Crystal record: MoSi3C4 (P-43m)

This crystal was derived from SiC (F-43m) by replacing 25% of the Si by Mo in an ordered pattern.

VASP relaxed the cell in PBE, with PBE PAW potentials (C, Si, Mo_sv), a 520 eV cutoff, Gaussian smearing of 0.1 eV. That geometry also served for PBEsol (Quantum ESPRESSO). A copy was also relaxed with the machine-learned potential PET-OMat-S.

Computing times, on virtual CPUs of a shared server
Method | k-points | One run
PBE (VASP) | 8×8×8 | not given
PBEsol (Quantum ESPRESSO) | 8×8×8 | 2.1 min on 2 CPUs
PET-OMat-S | n/a | under 1 s on 1 CPU
One run is the wall time to compute the 8-atom cell from scratch, at fixed geometry with those k-points, plus any analysis of its bands, orbitals and charges, which differs between methods.

The density of states is a broadened average over interpolated bands, and can be 20% or more from the value at the Fermi level itself. The formation energy's elemental references include diamond-cubic C. Bulk MoSi3C4 was computed with parallel spins. At its relaxed geometry under PBE, the lower of two antiparallel starts ends about 55 meV per magnetic atom lower, so the moment, gap and stability given are not the ground state's.

The crystal is cubic (P-43m). Its primitive cell in extended XYZ format, in Å:
8
Lattice="-4.5031 0 0 0 0 4.5031 0 4.5031 0" pbc="T T T"
C -4.453 0.05 0.05
C -4.453 2.202 2.202
C -2.301 2.202 0.05
C -2.301 0.05 2.202
Mo -1.126 3.377 3.377
Si -1.126 1.126 1.126
Si -3.377 1.126 3.377
Si -3.377 3.377 1.126

Property | PBE | PET-OMat-S | PBEsol
Formation energy (eV/atom) | 0.193 | 0.171 | n/a
Spin moment per atom (μB) | 0.21 | n/a | 0.13
Volume per atom (Å³) | 11.41 | 11.25 | n/a
Bulk modulus (GPa) | n/a | 195 | n/a
Density of states within 0.4 eV of E_F (states/eV per atom) | 0.34 | n/a | 0.45

It has no band gap in PBE, and the states at the Fermi level are mainly Mo d. With 11×11×11 k-points in place of 8×8×8, PBE converged to another spin state.

At 0 K, PET-OMat-S finds no imaginary vibration in a supercell of 64 atoms. In PBE it is unstable against its elements.